Relaxed structures: Ni3Sb2

Biaxial strain was applied to Ni3Sb2 in the (001) plane. Positive strain is tensile. The atoms and the rest of the lattice relaxed, so that the only stress is the imposed one.

Ni3Sb2 (Ibam), relaxed in HISS:
{"group": "Ibam", "cell": {"a": 6.119, "b": 10.215, "c": 4.876}, "sites": [["Ni", "4a", 0, 0, 0.25], ["Ni", "8j", 0.1403, 0.4004, 0], ["Sb", "8j", 0.2441, 0.1521, 0]]}

Ni3Sb2 (Ibam), -1% biaxial strain in the (001) plane, relaxed in r2SCAN:
{"group": "Ibam", "cell": {"a": 6.065, "b": 10.295, "c": 4.977}, "sites": [["Ni", "4a", 0, 0, 0.25], ["Ni", "8j", 0.1456, 0.4027, 0.5], ["Sb", "8j", 0.2448, 0.1532, 0.5]]}

Ni3Sb2 (Ibam), -1% biaxial strain in the (001) plane, relaxed in PBEsol:
{"group": "Ibam", "cell": {"a": 5.985, "b": 10.263, "c": 4.952}, "sites": [["Ni", "4a", 0, 0, 0.25], ["Ni", "8j", 0.1463, 0.4048, 0.5], ["Sb", "8j", 0.243, 0.1555, 0.5]]}

Ni3Sb2 (Ibam), -1% biaxial strain in the (001) plane, relaxed in HISS:
{"group": "Ibam", "cell": {"a": 6.06, "b": 10.118, "c": 4.916}, "sites": [["Ni", "4a", 0, 0, 0.25], ["Ni", "8j", 0.1427, 0.4009, 0.5], ["Sb", "8j", 0.2448, 0.1531, 0.5]]}

Ni3Sb2 (Ibam), -1% biaxial strain in the (001) plane, relaxed in HSE06:
{"group": "Ibam", "cell": {"a": 6.065, "b": 10.204, "c": 4.949}, "sites": [["Ni", "4a", 0, 0, 0.25], ["Ni", "8j", 0.1433, 0.4015, 0.5], ["Sb", "8j", 0.2441, 0.1535, 0.5]]}

Ni3Sb2 (Ibam), +1% biaxial strain in the (001) plane, relaxed in r2SCAN:
{"group": "Ibam", "cell": {"a": 6.188, "b": 10.503, "c": 4.896}, "sites": [["Ni", "4a", 0, 0, 0.25], ["Ni", "8j", 0.1403, 0.403, 0.5], ["Sb", "8j", 0.2435, 0.1513, 0.5]]}

Ni3Sb2 (Ibam), +1% biaxial strain in the (001) plane, relaxed in PBEsol:
{"group": "Ibam", "cell": {"a": 6.106, "b": 10.47, "c": 4.871}, "sites": [["Ni", "4a", 0, 0, 0.25], ["Ni", "8j", 0.1417, 0.405, 0.5], ["Sb", "8j", 0.242, 0.1537, 0.5]]}

Ni3Sb2 (Ibam), +1% biaxial strain in the (001) plane, relaxed in HISS:
{"group": "Ibam", "cell": {"a": 6.183, "b": 10.323, "c": 4.837}, "sites": [["Ni", "4a", 0, 0, 0.25], ["Ni", "8j", 0.1376, 0.4, 0.5], ["Sb", "8j", 0.2435, 0.1509, 0.5]]}

Ni3Sb2 (Ibam), +1% biaxial strain in the (001) plane, relaxed in HSE06:
{"group": "Ibam", "cell": {"a": 6.188, "b": 10.41, "c": 4.869}, "sites": [["Ni", "4a", 0, 0, 0.25], ["Ni", "8j", 0.1383, 0.4008, 0.5], ["Sb", "8j", 0.2428, 0.1515, 0.5]]}

Ni3Sb2 (Ibam), +2% biaxial strain in the (001) plane, relaxed in r2SCAN:
{"group": "Ibam", "cell": {"a": 6.249, "b": 10.607, "c": 4.858}, "sites": [["Ni", "4a", 0, 0, 0.25], ["Ni", "8j", 0.1376, 0.4034, 0.5], ["Sb", "8j", 0.243, 0.1503, 0.5]]}

Ni3Sb2 (Ibam), +2% biaxial strain in the (001) plane, relaxed in PBEsol:
{"group": "Ibam", "cell": {"a": 6.166, "b": 10.574, "c": 4.834}, "sites": [["Ni", "4a", 0, 0, 0.25], ["Ni", "8j", 0.1393, 0.4054, 0], ["Sb", "8j", 0.2417, 0.1526, 0]]}

Ni3Sb2 (Ibam), +2% biaxial strain in the (001) plane, relaxed in HISS:
{"group": "Ibam", "cell": {"a": 6.244, "b": 10.425, "c": 4.805}, "sites": [["Ni", "4a", 0, 0, 0.25], ["Ni", "8j", 0.1355, 0.3997, 0], ["Sb", "8j", 0.2432, 0.1498, 0]]}

Ni3Sb2 (Ibam), +2% biaxial strain in the (001) plane, relaxed in HSE06:
{"group": "Ibam", "cell": {"a": 6.249, "b": 10.513, "c": 4.835}, "sites": [["Ni", "4a", 0, 0, 0.25], ["Ni", "8j", 0.136, 0.4006, 0.5], ["Sb", "8j", 0.2424, 0.1505, 0.5]]}

Ni3Sb2 (Ibam), +2% biaxial strain in the (001) plane, other dimensions held, relaxed in r2SCAN:
{"group": "Ibam", "cell": {"a": 6.249, "b": 10.607, "c": 4.936}, "sites": [["Ni", "4a", 0, 0, 0.25], ["Ni", "8j", 0.14, 0.4028, 0.5], ["Sb", "8j", 0.2442, 0.1496, 0.5]]}

Ni3Sb2 (Ibam), +2% biaxial strain in the (001) plane, other dimensions held, relaxed in PBEsol:
{"group": "Ibam", "cell": {"a": 6.166, "b": 10.574, "c": 4.911}, "sites": [["Ni", "4a", 0, 0, 0.25], ["Ni", "8j", 0.1415, 0.405, 0.5], ["Sb", "8j", 0.2428, 0.1521, 0.5]]}

Ni3Sb2 (Ibam), +2% biaxial strain in the (001) plane, other dimensions held, relaxed in HISS:
{"group": "Ibam", "cell": {"a": 6.244, "b": 10.425, "c": 4.874}, "sites": [["Ni", "4a", 0, 0, 0.25], ["Ni", "8j", 0.1372, 0.3992, 0.5], ["Sb", "8j", 0.2441, 0.1492, 0.5]]}

Ni3Sb2 (Ibam), +2% biaxial strain in the (001) plane, other dimensions held, relaxed in HSE06:
{"group": "Ibam", "cell": {"a": 6.249, "b": 10.513, "c": 4.907}, "sites": [["Ni", "4a", 0, 0, 0.25], ["Ni", "8j", 0.1379, 0.4002, 0.5], ["Sb", "8j", 0.2434, 0.1499, 0.5]]}
